Relaxed structures: ScCu8Sn3

One point defect at a time was put into ScCu8Sn3: Cu vacancy (site 3 of 4); Cu-on-Sn antisite (next to 12 Cu, 1 Sc and 3 Sn); Sn vacancy (next to 12 Cu and 4 Sn). The perfect cell has 36 atoms. Its lattice was held, and the atoms relaxed.

ScCu8Sn3 (P3m1), relaxed in r2SCAN:
{"group": "P3m1", "cell": {"a": 4.995, "c": 8.308}, "sites": [["Cu", "1c", "2/3", "1/3", 0.0611], ["Cu", "1c", "2/3", "1/3", 0.5572], ["Cu", "3d", 0.3295, 0.1647, 0.3117], ["Cu", "3d", 0.5002, 0.0004, 0.8107], ["Sc", "1a", 0, 0, 0.0036], ["Sn", "1a", 0, 0, 0.6399], ["Sn", "1b", "1/3", "2/3", 0.1091], ["Sn", "1b", "1/3", "2/3", 0.4989]]}

ScCu8Sn3 (P3m1), relaxed in PBEsol:
{"group": "P3m1", "cell": {"a": 4.968, "c": 8.27}, "sites": [["Cu", "1c", "2/3", "1/3", 0.061], ["Cu", "1c", "2/3", "1/3", 0.5574], ["Cu", "3d", 0.3296, 0.1648, 0.311], ["Cu", "3d", 0.5001, 0.0001, 0.8113], ["Sc", "1a", 0, 0, 0.0038], ["Sn", "1a", 0, 0, 0.6402], ["Sn", "1b", "1/3", "2/3", 0.1099], ["Sn", "1b", "1/3", "2/3", 0.4978]]}

A neutral Cu vacancy (site 3 of 4) in ScCu8Sn3 (P3m1), 36-atom cell, relaxed in r2SCAN:
35
Lattice="0 0 8.3078 0 8.651 0 -7.492 -4.3255 0" pbc="T T T"
Sc -7.478 -4.299 0.038
Sc -5.01 -0.025 0.038
Cu -4.968 2.9 0.544
Cu -0.015 2.892 0.477
Cu -2.498 7.178 0.544
Sn -2.498 1.452 0.928
Sn -4.958 5.746 0.938
Sn -0.009 5.763 0.928
Cu -6.265 -0.701 2.548
Cu -0.028 1.451 2.548
Cu -3.765 -0.712 2.616
Cu -4.982 1.424 2.606
Cu -6.261 3.617 2.616
Cu -3.706 3.607 2.633
Cu -2.48 5.732 2.633
Cu -1.226 7.928 2.606
Sn -5.104 -2.821 4.146
Sn -7.473 1.375 4.126
Sn -2.43 1.459 4.126
Cu -2.489 -1.412 4.648
Cu -5.016 2.861 4.648
Cu -0.075 2.927 4.56
Sn -2.554 4.358 5.205
Sn -4.92 0.041 5.33
Sn -7.49 4.24 5.33
Cu -6.244 -2.163 6.695
Cu -7.485 -0.006 6.685
Cu -3.742 2.167 6.75
Cu -1.24 2.16 6.685
Cu -4.992 4.325 6.737
Cu -3.744 6.486 6.737
Cu -1.25 6.483 6.75
Cu -2.488 0.001 6.792
Cu -6.239 2.154 6.792
Sc -2.472 4.311 8.26

A neutral Cu vacancy (site 3 of 4) in ScCu8Sn3 (P3m1), 36-atom cell, relaxed in PBEsol:
35
Lattice="0 0 8.27 0 8.6054 0 -7.4525 -4.3027 0" pbc="T T T"
Sc -7.44 -4.276 0.038
Sc -4.985 -0.024 0.038
Cu -4.943 2.884 0.54
Cu -0.023 2.882 0.479
Cu -2.485 7.142 0.54
Sn -2.485 1.444 0.931
Sn -4.937 5.719 0.94
Sn -0.009 5.732 0.931
Cu -6.237 -0.695 2.531
Cu -0.033 1.446 2.531
Cu -3.748 -0.717 2.598
Cu -4.955 1.415 2.59
Cu -6.222 3.604 2.598
Cu -3.671 3.579 2.613
Cu -2.45 5.693 2.613
Cu -1.219 7.886 2.59
Sn -5.066 -2.812 4.116
Sn -7.435 1.369 4.098
Sn -2.419 1.452 4.098
Cu -0.07 2.909 4.544
Cu -2.477 -1.407 4.627
Cu -4.988 2.849 4.627
Sn -2.536 4.333 5.19
Sn -4.901 0.037 5.305
Sn -7.451 4.226 5.305
Cu -6.211 -2.151 6.672
Cu -7.449 -0.004 6.66
Cu -3.723 2.154 6.723
Cu -1.237 2.15 6.66
Cu -4.966 4.303 6.712
Cu -3.725 6.452 6.712
Cu -1.243 6.45 6.723
Cu -2.476 0.002 6.764
Cu -6.208 2.143 6.764
Sc -2.463 4.29 8.23

A neutral Cu-on-Sn antisite (next to 12 Cu, 1 Sc and 3 Sn) in ScCu8Sn3 (P3m1), 36-atom cell, relaxed in r2SCAN:
{"group": "P31m", "cell": {"a": 8.651, "c": 8.308}, "sites": [["Cu", "1a", 0, 0, 0.3312], ["Cu", "3c", 0, 0.4996, 0.191], ["Cu", "3c", 0, 0.6634, 0.4425], ["Cu", "3c", 0, 0.6651, 0.9392], ["Cu", "3c", 0, 0.8341, 0.6918], ["Cu", "6d", 0.1637, 0.8353, 0.1898], ["Cu", "6d", 0.1666, 0.6617, 0.6892], ["Sc", "1a", 0, 0, 0.0052], ["Sc", "2b", "1/3", "2/3", 0.0085], ["Sn", "2b", "1/3", "2/3", 0.3778], ["Sn", "3c", 0, 0.2944, 0.487], ["Sn", "3c", 0, 0.3339, 0.8839]]}

A neutral Cu-on-Sn antisite (next to 12 Cu, 1 Sc and 3 Sn) in ScCu8Sn3 (P3m1), 36-atom cell, relaxed in PBEsol:
{"group": "P31m", "cell": {"a": 8.605, "c": 8.27}, "sites": [["Cu", "1a", 0, 0, 0.3335], ["Cu", "3c", 0, 0.4993, 0.19], ["Cu", "3c", 0, 0.6631, 0.4421], ["Cu", "3c", 0, 0.6655, 0.9392], ["Cu", "3c", 0, 0.8341, 0.6921], ["Cu", "6d", 0.1639, 0.8353, 0.1898], ["Cu", "6d", 0.1664, 0.6612, 0.6894], ["Sc", "1a", 0, 0, 0.0065], ["Sc", "2b", "1/3", "2/3", 0.0076], ["Sn", "2b", "1/3", "2/3", 0.3769], ["Sn", "3c", 0, 0.2958, 0.4884], ["Sn", "3c", 0, 0.3337, 0.8831]]}

A neutral Sn vacancy (next to 12 Cu and 4 Sn) in ScCu8Sn3 (P3m1), 36-atom cell, relaxed in r2SCAN:
{"group": "P31m", "cell": {"a": 8.651, "c": 8.308}, "sites": [["Cu", "3c", 0, 0.1676, 0.1835], ["Cu", "3c", 0, 0.3352, 0.9378], ["Cu", "3c", 0, 0.3479, 0.4421], ["Cu", "3c", 0, 0.5018, 0.6944], ["Cu", "6d", 0.1634, 0.5053, 0.1892], ["Cu", "6d", 0.1657, 0.8313, 0.6857], ["Sc", "3c", 0, 0.6741, 0.0066], ["Sn", "1a", 0, 0, 0.8456], ["Sn", "2b", "1/3", "2/3", 0.4892], ["Sn", "2b", "1/3", "2/3", 0.8873], ["Sn", "3c", 0, 0.7083, 0.3819]]}

A neutral Sn vacancy (next to 12 Cu and 4 Sn) in ScCu8Sn3 (P3m1), 36-atom cell, relaxed in PBEsol:
{"group": "P31m", "cell": {"a": 8.605, "c": 8.27}, "sites": [["Cu", "3c", 0, 0.1674, 0.1828], ["Cu", "3c", 0, 0.335, 0.9379], ["Cu", "3c", 0, 0.3484, 0.4418], ["Cu", "3c", 0, 0.502, 0.6951], ["Cu", "6d", 0.1636, 0.5052, 0.1887], ["Cu", "6d", 0.1659, 0.8315, 0.6862], ["Sc", "3c", 0, 0.6741, 0.0066], ["Sn", "1a", 0, 0, 0.8436], ["Sn", "2b", "1/3", "2/3", 0.4899], ["Sn", "2b", "1/3", "2/3", 0.8863], ["Sn", "3c", 0, 0.7101, 0.3829]]}
